Relaxed structures: Sc2Au2Zn3

In Sc2Au2Zn3, every Zn atom was replaced by Ag, Cd or In. Each began in the structure of Sc2Au2Zn3, and the atoms and the lattice relaxed within its symmetry.

Sc2Au2Ag3 (C2/m), relaxed in PBEsol (VASP):
{"group": "C2/m", "cell": {"a": 9.199, "b": 4.001, "c": 6.74, "beta": 96.74}, "sites": [["Ag", "2a", 0, 0, 0], ["Ag", "4i", 0.1391, 0, 0.4335], ["Au", "4i", 0.208, 0.5, 0.1449], ["Sc", "4i", 0.0831, 0.5, 0.7298]]}

Sc2Au2Cd3 (started in C2/m), relaxed in PBEsol (VASP) (doubtful: it relaxed to a cell whose proportions differ from the given one's by over 8%):
{"group": "R-3m", "cell": {"a": 4.771, "c": 21.265}, "sites": [["Au", "6c", 0, 0, 0.2658], ["Cd", "3a", 0, 0, 0], ["Cd", "6c", 0, 0, 0.1363], ["Sc", "6c", 0, 0, 0.3972]]}

Sc2Au2In3 (C2/m), relaxed in PBEsol (VASP):
{"group": "C2/m", "cell": {"a": 8.151, "b": 4.703, "c": 8.245, "beta": 109.45}, "sites": [["Au", "4i", 0.2429, 0.5, 0.2275], ["In", "2a", 0, 0, 0], ["In", "4i", 0.1342, 0, 0.4017], ["Sc", "4i", 0.1145, 0.5, 0.8444]]}

Sc2Au2Ag3 (C2/m), held on the lattice of Sc2Au2Zn3, relaxed in r2SCAN (VASP):
{"group": "C2/m", "cell": {"a": 9.479, "b": 4.344, "c": 6.378, "beta": 110.24}, "sites": [["Ag", "2a", 0, 0, 0], ["Ag", "4i", 0.1176, 0, 0.4349], ["Au", "4i", 0.1606, 0.5, 0.1846], ["Sc", "4i", 0.1353, 0.5, 0.7558]]}

Sc2Au2Ag3 (C2/m), held on the lattice of Sc2Au2Zn3, relaxed in PBEsol (VASP):
{"group": "C2/m", "cell": {"a": 9.343, "b": 4.324, "c": 6.342, "beta": 110.01}, "sites": [["Ag", "2a", 0, 0, 0], ["Ag", "4i", 0.1193, 0, 0.4346], ["Au", "4i", 0.1609, 0.5, 0.1826], ["Sc", "4i", 0.1325, 0.5, 0.7527]]}
